Relaxed structures: SnSiO4

In SnSiO4, one Si atom in 4 was replaced by Al, Sb or Bi. All runs used one cell of 24 atoms, in which the atoms and the lattice relaxed.

Al substituting for Si in SnSiO4 (Cmmm), 1 in 4, relaxed in PBEsol (VASP):
{"group": "Immm", "cell": {"a": 6.334, "b": 6.456, "c": 11.914}, "sites": [["Al", "2d", 0, 0.5, 0], ["O", "4e", 0.2172, 0, 0], ["O", "4f", 0.2129, 0, 0.5], ["O", "8l", 0, 0.3188, 0.1352], ["O", "8l", 0, 0.3246, 0.3764], ["O", "8m", 0.2197, 0, 0.2502], ["Si", "2b", 0, 0.5, 0.5], ["Si", "4j", 0, 0.5, 0.2511], ["Sn", "4i", 0, 0, 0.1263], ["Sn", "4i", 0, 0, 0.3755]]}

Sb substituting for Si in SnSiO4 (Cmmm), 1 in 4, relaxed in PBEsol (VASP):
{"group": "Immm", "cell": {"a": 6.464, "b": 6.529, "c": 12.119}, "sites": [["O", "4e", 0.2131, 0, 0], ["O", "4f", 0.1941, 0, 0.5], ["O", "8l", 0, 0.3157, 0.1445], ["O", "8l", 0, 0.3255, 0.3788], ["O", "8m", 0.2196, 0, 0.2478], ["Sb", "2d", 0, 0.5, 0], ["Si", "2b", 0, 0.5, 0.5], ["Si", "4j", 0, 0.5, 0.2594], ["Sn", "4i", 0, 0, 0.1265], ["Sn", "4i", 0, 0, 0.3695]]}

Bi substituting for Si in SnSiO4 (Cmmm), 1 in 4, spin-polarized, relaxed in PBEsol (VASP):
{"group": "Immm", "cell": {"a": 6.529, "b": 6.537, "c": 12.19}, "sites": [["Bi", "2d", 0, 0.5, 0], ["O", "4e", 0.2096, 0, 0], ["O", "4f", 0.1838, 0, 0.5], ["O", "8l", 0, 0.3118, 0.1525], ["O", "8l", 0, 0.3263, 0.3801], ["O", "8m", 0.2188, 0, 0.2475], ["Si", "2b", 0, 0.5, 0.5], ["Si", "4j", 0, 0.5, 0.261], ["Sn", "4i", 0, 0, 0.1274], ["Sn", "4i", 0, 0, 0.368]]}
